Crystal record: Mg3ZrPt2 (Pmc21)

The starting structure is a calculated one from the Alexandria database (agm005604259).

Method
The geometry is from r2SCAN (our DFT code, 500 eV cutoff) under symmetry constraints. Single-point runs followed with the hybrid HSE06 (our DFT code). Values from PBEsol (our DFT code) and the machine-learned potential PET-OMat-S follow a separate relaxation.

Computing times, on virtual CPUs of a shared AMD EPYC server
Method | k-points | One run
r2SCAN (our DFT code) | 8×4×5 | 2.3 min on 1 CPU
r2SCAN (VASP) | 8×4×5 | not given
PBEsol (our DFT code) | 8×4×5 | 78 s on 1 CPU
r2SCAN-L (VASP) | 8×4×5 | not given
r2SCAN+SOC (our DFT code) | 8×4×5 | 2.5 min on 2 CPUs
TM (VASP) | 8×4×5 | not given
HSE06 (our DFT code) | 8×4×5 | 1.7 min on 8 CPUs
PET-OMat-S | n/a | under 1 s on 1 CPU
One run is the wall time to compute the 12-atom cell from scratch, at fixed geometry with those k-points, plus any analysis of its bands, orbitals and charges, which differs between methods.

HSE06 tends to make a metal's bands too wide and its moments too large, so a GGA is often nearer to measurement. The density of states is a broadened average over interpolated bands, and can be 20% or more from the value at the Fermi level itself.

Structure
The crystal is orthorhombic (Pmc21). Its primitive cell in POSCAR format:
Mg3ZrPt2
1.0
4.1922 0 0
0 8.1643 0
0 0 6.5413
Mg Zr Pt
6 2 4
Direct
0 0.0836 0.9996
0 0.9164 0.4996
0 0.2956 0.5985
0 0.7044 0.0985
0.5 0.1873 0.3169
0.5 0.8127 0.8169
0.5 0.4185 0.9288
0.5 0.5815 0.4288
0 0.3939 0.207
0 0.6061 0.707
0.5 0.1295 0.7222
0.5 0.8705 0.2222

Properties
Property | r2SCAN | HSE06 | PBEsol | PET-OMat-S
Formation energy (eV/atom) | −0.780 | n/a | −0.691 | −0.730
Volume per atom (Å³) | 18.66 | n/a | 18.39 | 18.99
Bulk modulus (GPa) | n/a | n/a | 99 | 90
Density of states within 0.4 eV of E_F (states/eV per atom) | 0.48 | 0.41 | 0.51 | n/a
Shear modulus (GPa) | n/a | n/a | 27 | 21
Debye temperature from elasticity (K) | n/a | n/a | 230 | 203
Highest phonon at Γ (cm⁻¹) | n/a | n/a | 311 | 301

It has no band gap in r2SCAN. It has none in HSE06 either. The force field EAM has no result, as it relaxes the parent to another structure.

Stability
At 0 K, PBEsol finds no imaginary vibration at the zone centre.